Magnetic moments of BaCoO2 (P3121)

The starting structure is Materials Project mp-19086.

Method
VASP relaxed the atoms and the lattice in PBE+U, with PBE PAW potentials (O, Co, Ba_sv_GW), a 520 eV cutoff, Gaussian smearing of 0.05 eV, U = 3.32 eV on Co d and 5×5×2 k-points along the computed cell's own vectors. r2SCAN was run once at that geometry, with no U, from the same starting spins. The spins are collinear and spin–orbit coupling is left out, so no moment has an orbital part. An atom's moment is the part within a sphere round it, so the atoms' moments needn't add up to the cell's. In a test, such moments on V to Ni lay typically 0.2 to 0.4 μB from measured ordered moments. In a test, a search of spin orders like the one below ended with antiparallel spins for three in four known antiferromagnets, and with parallel ones for seven in eight ferromagnets.

Computing times, on virtual CPUs of a shared server
Method | k-points | Work | Runs | Total CPU time
PBE+U (VASP) | 5×5×2 | 1 cell of 24 atoms, relaxed | 9 | 5 h
r2SCAN (VASP) | 5×5×2 | 1 cell of 24 atoms, fixed geometry | 1 | 78 min
A total includes any relaxation, mostly from another method's geometry, and further runs for band edges, spin states, other properties or references, whose cells and meshes can differ.

The PBE+U formation energy is against the pure elements, each relaxed by the same method but with no U on Co. It includes the fitted corrections of Wang et al. (2021) that the Materials Project uses: −0.687 eV for each O and −1.638 eV for each Co. In a test on known compounds, such values lay typically 0.05 eV per atom from measured enthalpies, and over 0.18 in one case of ten. It doesn't show whether the crystal is stable against other compounds.

Structure
The crystal is trigonal (P3121). Its 24-atom cell in extended XYZ format, in Å:
24
Lattice="5.9139 0 0 -2.957 5.1216 0 0 0 13.5079" pbc="T T T"
O -0.515 2.17 5.915
O 1.335 3.591 1.412
O -0.82 4.482 3.664
O 2.442 2.951 5.342
O 4.292 1.531 3.09
O 2.137 0.64 0.839
O -0.515 2.17 12.669
O 1.335 3.591 8.166
O -0.82 4.482 10.418
O 2.442 2.951 12.096
O 4.292 1.531 9.844
O 2.137 0.64 7.593
Co 3.452 0 2.251
Co -1.726 2.99 4.503
Co 1.231 2.132 0
Co 3.452 0 9.005
Co -1.726 2.99 11.257
Co 1.231 2.132 6.754
Ba 3.868 0 5.628
Ba -1.934 3.35 1.126
Ba 1.023 1.772 3.377
Ba 3.868 0 12.382
Ba -1.934 3.35 7.88
Ba 1.023 1.772 10.131

Spin moments in μB, in the same order of atoms:
PBE+U: 0.01 0.01 −0.01 −0.01 0.01 −0.01 −0.01 −0.01 0.01 0.01 −0.01 0.01 2.55 −2.55 −2.55 −2.55 2.55 2.55 0.00 0.00 0.00 0.00 0.00 0.00
r2SCAN: 0.01 0.01 −0.01 −0.01 0.01 −0.01 −0.01 −0.01 0.01 0.01 −0.01 0.01 2.44 −2.44 −2.44 −2.44 2.44 2.44 0.00 0.00 0.00 0.00 0.00 0.00

Results
Property | Method and value
Net spin moment of the 24-atom cell | PBE+U gives 0.00 μB, r2SCAN gives 0.00 μB
Formation energy | PBE+U gives −2.155 eV/atom
Volume | PBE+U gives 17.05 Å³ per atom

In PBE+U the state given has antiparallel spins that cancel, and a gap at the computed k-points. Its spins started with sizes of 4 μB on Co. The cell was doubled to hold this order. The crystal was first relaxed from a start with parallel spins, and two other patterns of signs were then tried at that geometry. The lower lay 82 meV per atom of Co below the first state, so it was relaxed in its turn and is the one given. The first had parallel spins, with a net moment of 18.00 μB for this cell. An order that wasn't tried may lie lower. The relaxation kept the symmetry of the atoms and their starting spins. Any distortions of under 0.02 Å were then averaged out.

Experiment
The measured lattice constant a is 5.85 Å (Spitsbergen, 1960), while PBE+U gives 5.914 Å. The measured lattice constant c is 6.73 Å (Spitsbergen, 1960), while PBE+U gives 6.754 Å.